Relaxed structures: Co2CuAl3

Biaxial strain was applied to Co2CuAl3 in the (100) plane. Positive strain is tensile. The atoms and the rest of the lattice relaxed, so that the only stress is the imposed one.

Co2CuAl3 (P4/mmm), relaxed in r2SCAN (our DFT code):
{"group": "P4/mmm", "cell": {"a": 2.825, "c": 8.861}, "sites": [["Al", "1d", 0.5, 0.5, 0.5], ["Al", "2h", 0.5, 0.5, 0.1796], ["Co", "2g", 0, 0, 0.3384], ["Cu", "1a", 0, 0, 0]]}

Co2CuAl3 (P4/mmm), relaxed in AM05 (VASP):
{"group": "P4/mmm", "cell": {"a": 2.825, "c": 8.851}, "sites": [["Al", "1d", 0.5, 0.5, 0.5], ["Al", "2h", 0.5, 0.5, 0.1799], ["Co", "2g", 0, 0, 0.3382], ["Cu", "1a", 0, 0, 0]]}

Co2CuAl3 (P4/mmm), relaxed in BEEF-vdW (VASP):
{"group": "P4/mmm", "cell": {"a": 2.857, "c": 8.99}, "sites": [["Al", "1d", 0.5, 0.5, 0.5], ["Al", "2h", 0.5, 0.5, 0.1811], ["Co", "2g", 0, 0, 0.3385], ["Cu", "1a", 0, 0, 0]]}

Co2CuAl3 (P4/mmm), relaxed in r2SCAN+rVV10 (our DFT code):
{"group": "P4/mmm", "cell": {"a": 2.819, "c": 8.838}, "sites": [["Al", "1d", 0.5, 0.5, 0.5], ["Al", "2h", 0.5, 0.5, 0.1792], ["Co", "2g", 0, 0, 0.3383], ["Cu", "1a", 0, 0, 0]]}

Co2CuAl3 (P4/mmm), relaxed in HSE06 (our DFT code):
{"group": "P4/mmm", "cell": {"a": 2.805, "c": 8.988}, "sites": [["Al", "1d", 0.5, 0.5, 0.5], ["Al", "2h", 0.5, 0.5, 0.1842], ["Co", "2g", 0, 0, 0.3403], ["Cu", "1a", 0, 0, 0]]}

Co2CuAl3 (P4/mmm), relaxed in LDA (CP2K):
{"group": "P4/mmm", "cell": {"a": 2.791, "c": 8.76}, "sites": [["Al", "1d", 0.5, 0.5, 0.5], ["Al", "2h", 0.5, 0.5, 0.1805], ["Co", "2g", 0, 0, 0.3386], ["Cu", "1a", 0, 0, 0]]}

Co2CuAl3 (P4/mmm), -0.75% biaxial strain in the (100) plane, relaxed in r2SCAN (our DFT code):
{"group": "Pmmm", "cell": {"a": 2.804, "b": 2.843, "c": 8.794}, "sites": [["Al", "1h", 0.5, 0.5, 0.5], ["Al", "2t", 0.5, 0.5, 0.1789], ["Co", "2q", 0, 0, 0.338], ["Cu", "1a", 0, 0, 0]]}

Co2CuAl3 (P4/mmm), -0.75% biaxial strain in the (100) plane, relaxed in PBEsol (our DFT code):
{"group": "Pmmm", "cell": {"a": 2.803, "b": 2.843, "c": 8.79}, "sites": [["Al", "1h", 0.5, 0.5, 0.5], ["Al", "2t", 0.5, 0.5, 0.1792], ["Co", "2q", 0, 0, 0.3378], ["Cu", "1a", 0, 0, 0]]}

Co2CuAl3 (P4/mmm), -0.75% biaxial strain in the (100) plane, relaxed in AM05 (VASP):
{"group": "Pmmm", "cell": {"a": 2.803, "b": 2.843, "c": 8.786}, "sites": [["Al", "1h", 0.5, 0.5, 0.5], ["Al", "2t", 0.5, 0.5, 0.1793], ["Co", "2q", 0, 0, 0.3379], ["Cu", "1a", 0, 0, 0]]}

Co2CuAl3 (P4/mmm), -0.75% biaxial strain in the (100) plane, relaxed in BEEF-vdW (VASP):
{"group": "Pmmm", "cell": {"a": 2.836, "b": 2.877, "c": 8.923}, "sites": [["Al", "1h", 0.5, 0.5, 0.5], ["Al", "2t", 0.5, 0.5, 0.1804], ["Co", "2q", 0, 0, 0.3382], ["Cu", "1a", 0, 0, 0]]}

Co2CuAl3 (P4/mmm), -0.75% biaxial strain in the (100) plane, relaxed in r2SCAN+rVV10 (our DFT code):
{"group": "Pmmm", "cell": {"a": 2.798, "b": 2.837, "c": 8.768}, "sites": [["Al", "1h", 0.5, 0.5, 0.5], ["Al", "2t", 0.5, 0.5, 0.1786], ["Co", "2q", 0, 0, 0.338], ["Cu", "1a", 0, 0, 0]]}

Co2CuAl3 (P4/mmm), -0.75% biaxial strain in the (100) plane, relaxed in HSE06 (our DFT code):
{"group": "Pmmm", "cell": {"a": 2.783, "b": 2.822, "c": 8.92}, "sites": [["Al", "1h", 0.5, 0.5, 0.5], ["Al", "2t", 0.5, 0.5, 0.1834], ["Co", "2q", 0, 0, 0.34], ["Cu", "1a", 0, 0, 0]]}

Co2CuAl3 (P4/mmm), -0.75% biaxial strain in the (100) plane, relaxed in LDA (CP2K):
{"group": "Pmmm", "cell": {"a": 2.77, "b": 2.811, "c": 8.695}, "sites": [["Al", "1h", 0.5, 0.5, 0.5], ["Al", "2t", 0.5, 0.5, 0.1799], ["Co", "2q", 0, 0, 0.3383], ["Cu", "1a", 0, 0, 0]]}

Co2CuAl3 (P4/mmm), +0.75% biaxial strain in the (100) plane, relaxed in r2SCAN (our DFT code):
{"group": "Pmmm", "cell": {"a": 2.808, "b": 2.846, "c": 8.927}, "sites": [["Al", "1h", 0.5, 0.5, 0.5], ["Al", "2t", 0.5, 0.5, 0.1803], ["Co", "2q", 0, 0, 0.3387], ["Cu", "1a", 0, 0, 0]]}

Co2CuAl3 (P4/mmm), +0.75% biaxial strain in the (100) plane, relaxed in PBEsol (our DFT code):
{"group": "Pmmm", "cell": {"a": 2.806, "b": 2.845, "c": 8.923}, "sites": [["Al", "1h", 0.5, 0.5, 0.5], ["Al", "2t", 0.5, 0.5, 0.1805], ["Co", "2q", 0, 0, 0.3384], ["Cu", "1a", 0, 0, 0]]}

Co2CuAl3 (P4/mmm), +0.75% biaxial strain in the (100) plane, relaxed in AM05 (VASP):
{"group": "Pmmm", "cell": {"a": 2.808, "b": 2.845, "c": 8.919}, "sites": [["Al", "1h", 0.5, 0.5, 0.5], ["Al", "2t", 0.5, 0.5, 0.1806], ["Co", "2q", 0, 0, 0.3385], ["Cu", "1a", 0, 0, 0]]}

Co2CuAl3 (P4/mmm), +0.75% biaxial strain in the (100) plane, relaxed in BEEF-vdW (VASP):
{"group": "Pmmm", "cell": {"a": 2.839, "b": 2.879, "c": 9.057}, "sites": [["Al", "1h", 0.5, 0.5, 0.5], ["Al", "2t", 0.5, 0.5, 0.1819], ["Co", "2q", 0, 0, 0.3389], ["Cu", "1a", 0, 0, 0]]}

Co2CuAl3 (P4/mmm), +0.75% biaxial strain in the (100) plane, relaxed in r2SCAN+rVV10 (our DFT code):
{"group": "Pmmm", "cell": {"a": 2.803, "b": 2.841, "c": 8.901}, "sites": [["Al", "1h", 0.5, 0.5, 0.5], ["Al", "2t", 0.5, 0.5, 0.1799], ["Co", "2q", 0, 0, 0.3386], ["Cu", "1a", 0, 0, 0]]}

Co2CuAl3 (P4/mmm), +0.75% biaxial strain in the (100) plane, relaxed in HSE06 (our DFT code):
{"group": "Pmmm", "cell": {"a": 2.789, "b": 2.826, "c": 9.055}, "sites": [["Al", "1h", 0.5, 0.5, 0.5], ["Al", "2t", 0.5, 0.5, 0.1851], ["Co", "2q", 0, 0, 0.3406], ["Cu", "1a", 0, 0, 0]]}

Co2CuAl3 (P4/mmm), +0.75% biaxial strain in the (100) plane, relaxed in LDA (CP2K):
{"group": "Pmmm", "cell": {"a": 2.773, "b": 2.812, "c": 8.827}, "sites": [["Al", "1h", 0.5, 0.5, 0.5], ["Al", "2t", 0.5, 0.5, 0.1812], ["Co", "2q", 0, 0, 0.3388], ["Cu", "1a", 0, 0, 0]]}

Co2CuAl3 (P4/mmm), +1.5% biaxial strain in the (100) plane, relaxed in r2SCAN (our DFT code):
{"group": "Pmmm", "cell": {"a": 2.792, "b": 2.867, "c": 8.994}, "sites": [["Al", "1h", 0.5, 0.5, 0.5], ["Al", "2t", 0.5, 0.5, 0.1811], ["Co", "2q", 0, 0, 0.339], ["Cu", "1a", 0, 0, 0]]}

Co2CuAl3 (P4/mmm), +1.5% biaxial strain in the (100) plane, relaxed in PBEsol (our DFT code):
{"group": "Pmmm", "cell": {"a": 2.789, "b": 2.866, "c": 8.989}, "sites": [["Al", "1h", 0.5, 0.5, 0.5], ["Al", "2t", 0.5, 0.5, 0.1813], ["Co", "2q", 0, 0, 0.3387], ["Cu", "1a", 0, 0, 0]]}

Co2CuAl3 (P4/mmm), +1.5% biaxial strain in the (100) plane, relaxed in AM05 (VASP):
{"group": "Pmmm", "cell": {"a": 2.791, "b": 2.867, "c": 8.985}, "sites": [["Al", "1h", 0.5, 0.5, 0.5], ["Al", "2t", 0.5, 0.5, 0.1814], ["Co", "2q", 0, 0, 0.3388], ["Cu", "1a", 0, 0, 0]]}

Co2CuAl3 (P4/mmm), +1.5% biaxial strain in the (100) plane, relaxed in BEEF-vdW (VASP):
{"group": "Pmmm", "cell": {"a": 2.823, "b": 2.9, "c": 9.125}, "sites": [["Al", "1h", 0.5, 0.5, 0.5], ["Al", "2t", 0.5, 0.5, 0.1827], ["Co", "2q", 0, 0, 0.3392], ["Cu", "1a", 0, 0, 0]]}

Co2CuAl3 (P4/mmm), +1.5% biaxial strain in the (100) plane, relaxed in r2SCAN+rVV10 (our DFT code):
{"group": "Pmmm", "cell": {"a": 2.787, "b": 2.862, "c": 8.967}, "sites": [["Al", "1h", 0.5, 0.5, 0.5], ["Al", "2t", 0.5, 0.5, 0.1806], ["Co", "2q", 0, 0, 0.3389], ["Cu", "1a", 0, 0, 0]]}

Co2CuAl3 (P4/mmm), +1.5% biaxial strain in the (100) plane, relaxed in HSE06 (our DFT code):
{"group": "Pmmm", "cell": {"a": 2.776, "b": 2.847, "c": 9.123}, "sites": [["Al", "1h", 0.5, 0.5, 0.5], ["Al", "2t", 0.5, 0.5, 0.1859], ["Co", "2q", 0, 0, 0.341], ["Cu", "1a", 0, 0, 0]]}

Co2CuAl3 (P4/mmm), +1.5% biaxial strain in the (100) plane, relaxed in LDA (CP2K):
{"group": "Pmmm", "cell": {"a": 2.757, "b": 2.833, "c": 8.892}, "sites": [["Al", "1h", 0.5, 0.5, 0.5], ["Al", "2t", 0.5, 0.5, 0.182], ["Co", "2q", 0, 0, 0.3392], ["Cu", "1a", 0, 0, 0]]}

Co2CuAl3 (P4/mmm), +1.5% biaxial strain in the (100) plane, other dimensions held, relaxed in r2SCAN (our DFT code):
{"group": "Pmmm", "cell": {"a": 2.825, "b": 2.867, "c": 8.994}, "sites": [["Al", "1h", 0.5, 0.5, 0.5], ["Al", "2t", 0.5, 0.5, 0.181], ["Co", "2q", 0, 0, 0.3389], ["Cu", "1a", 0, 0, 0]]}

Co2CuAl3 (P4/mmm), +1.5% biaxial strain in the (100) plane, other dimensions held, relaxed in PBEsol (our DFT code):
{"group": "Pmmm", "cell": {"a": 2.824, "b": 2.866, "c": 8.989}, "sites": [["Al", "1h", 0.5, 0.5, 0.5], ["Al", "2t", 0.5, 0.5, 0.1813], ["Co", "2q", 0, 0, 0.3386], ["Cu", "1a", 0, 0, 0]]}

Co2CuAl3 (P4/mmm), +1.5% biaxial strain in the (100) plane, other dimensions held, relaxed in AM05 (VASP):
{"group": "Pmmm", "cell": {"a": 2.824, "b": 2.867, "c": 8.985}, "sites": [["Al", "1h", 0.5, 0.5, 0.5], ["Al", "2t", 0.5, 0.5, 0.1814], ["Co", "2q", 0, 0, 0.3388], ["Cu", "1a", 0, 0, 0]]}

Co2CuAl3 (P4/mmm), +1.5% biaxial strain in the (100) plane, other dimensions held, relaxed in BEEF-vdW (VASP):
{"group": "Pmmm", "cell": {"a": 2.857, "b": 2.9, "c": 9.125}, "sites": [["Al", "1h", 0.5, 0.5, 0.5], ["Al", "2t", 0.5, 0.5, 0.1828], ["Co", "2q", 0, 0, 0.3392], ["Cu", "1a", 0, 0, 0]]}

Co2CuAl3 (P4/mmm), +1.5% biaxial strain in the (100) plane, other dimensions held, relaxed in r2SCAN+rVV10 (our DFT code):
{"group": "Pmmm", "cell": {"a": 2.819, "b": 2.862, "c": 8.967}, "sites": [["Al", "1h", 0.5, 0.5, 0.5], ["Al", "2t", 0.5, 0.5, 0.1806], ["Co", "2q", 0, 0, 0.3388], ["Cu", "1a", 0, 0, 0]]}

Co2CuAl3 (P4/mmm), +1.5% biaxial strain in the (100) plane, other dimensions held, relaxed in HSE06 (our DFT code):
{"group": "Pmmm", "cell": {"a": 2.804, "b": 2.847, "c": 9.123}, "sites": [["Al", "1h", 0.5, 0.5, 0.5], ["Al", "2t", 0.5, 0.5, 0.186], ["Co", "2q", 0, 0, 0.3409], ["Cu", "1a", 0, 0, 0]]}

Co2CuAl3 (P4/mmm), +1.5% biaxial strain in the (100) plane, other dimensions held, relaxed in LDA (CP2K):
{"group": "Pmmm", "cell": {"a": 2.791, "b": 2.833, "c": 8.892}, "sites": [["Al", "1h", 0.5, 0.5, 0.5], ["Al", "2t", 0.5, 0.5, 0.182], ["Co", "2q", 0, 0, 0.3392], ["Cu", "1a", 0, 0, 0]]}
